Tetragonal In4SbAsP2 from first principles

In4SbAsP2 was derived from GaSb (F-43m) by replacing Ga by In, then replacing 25% of the Sb by As in an ordered pattern, then replacing 66.7% of the Sb by P in an ordered pattern.

We optimised the atoms and lattice with plane-wave PBE in VASP, keeping the symmetry. We then ran the hybrid HSE06 (PySCF) on the result. For comparison we relaxed it with the machine-learned potential PET-OMat-S.

Computing times, on virtual CPUs of a shared server
Method | k-points | One run
PBE (VASP) | 4×4×4 | not given
r2SCAN (VASP) | 4×4×4 | not given
HSE06 (PySCF) | 2×2×2 | 54 min on 1 CPU
PET-OMat-S | n/a | under 1 s on 1 CPU
One run is the wall time to compute the 8-atom cell from scratch, at fixed geometry with those k-points, plus any analysis of its bands, orbitals and charges, which differs between methods.

The formation energy's elemental references include orthorhombic P.

Method | Band gap (eV) | Formation energy (eV/atom) | Volume per atom (Å³) | Bulk modulus (GPa)
PBE | 0.00 | −0.171 | 29.62 | 49
HSE06 | 0.16 | n/a | n/a | n/a
PET-OMat-S | n/a | −0.169 | 29.64 | 48

It has no band gap in PBE.

At 0 K, PBE finds no imaginary vibration at the zone centre. Its PBE energy of mixing from In4Sb3As and In4AsP3 in the P-43m structure is +28 meV/atom.

The crystal is tetragonal (P-42m). Its primitive cell in JSON:
{"lattice_angstrom": [[6.1805, 0.0, 0.0], [0.0, 4.3703, -4.3703], [0.0, 4.3859, 4.3859]], "species": ["In", "In", "In", "In", "As", "P", "P", "Sb"], "fractional": [[0.0077, 0.0077, 0.0166], [0.0077, 0.4923, 0.4834], [0.4923, 0.4923, 0.0166], [0.4923, 0.0077, 0.4834], [0.25, 0.25, 0.75], [0.25, 0.75, 0.25], [0.75, 0.25, 0.25], [0.75, 0.75, 0.75]]}

In has 1 As at 2.69, 2 P at 2.62 and 1 Sb at 2.79 Å.